Tetragonal In4Sn2TeS from first principles

In4Sn2TeS was built from Ga2SnTe (I-42d) by replacing 50% of the Te by S in an ordered pattern, then replacing Ga by In.

Our DFT code relaxed the cell in r2SCAN, with our DFT code's soft PAW datasets, plane waves to 500 eV, Gaussian smearing of 0.02 eV. A copy was also relaxed with the hybrid HSE06 (our DFT code), PBEsol (our DFT code) and the machine-learned potential PET-MAD-S 1.6.

Computing times, on virtual CPUs of a shared AMD EPYC server
Method | k-points | One run
r2SCAN (our DFT code) | 5×5×5 | 94 s on 1 CPU
PBEsol (our DFT code) | 5×5×5 | 54 s on 1 CPU
mBJ (VASP) | 5×5×5 | not given
OFR2 (VASP) | 5×5×5 | not given
HSE06 (our DFT code) | 3×3×3 | 1.9 min on 1 CPU
PET-MAD-S 1.6 | n/a | under 1 s on 1 CPU
One run is the wall time to compute the 8-atom cell from scratch, at fixed geometry with those k-points, plus any analysis of its bands, orbitals and charges, which differs between methods. Semilocal runs correct the energies, forces and stresses of HSE06 (our DFT code) for a coarse k-mesh, and a single run's time leaves them out.

Spin-orbit coupling is left out of the properties listed below, though the crystal holds Te. The formation energy's elemental references include the S8 molecule. The HSE06 k-mesh is coarse, which can put its gap about 0.1 eV off.

The crystal is tetragonal (I-4). Its primitive cell in extended XYZ format, in Å:
8
Lattice="-3.2145 3.2145 6.5321 3.2145 -3.2145 6.5321 3.2145 3.2145 -6.5321" pbc="T T T"
In 1.731 1.617 4.806
In 4.832 1.484 1.726
In 1.484 1.597 -1.726
In -1.617 1.731 8.258
Sn 0 3.214 3.266
Sn 0 0 0
S 3.214 0 3.266
Te 0 0 6.532

Property | r2SCAN | HSE06 | PBEsol | PET-MAD-S 1.6
Band gap (eV) | 0.00 | 0.17 | 0.00 | n/a
Formation energy (eV/atom) | −0.265 | −0.223 | −0.133 | −0.237
Volume per atom (Å³) | 33.75 | 33.57 | 33.12 | 33.52
Bulk modulus (GPa) | n/a | n/a | 39 | 40
Shear modulus (GPa) | n/a | n/a | 16 | 18
Debye temperature from elasticity (K) | n/a | n/a | 177 | 189
Highest TO phonon at Γ (cm⁻¹) | 211 | n/a | 215 | 218

It has no band gap in r2SCAN.

At 0 K, r2SCAN finds no imaginary vibration at the zone centre.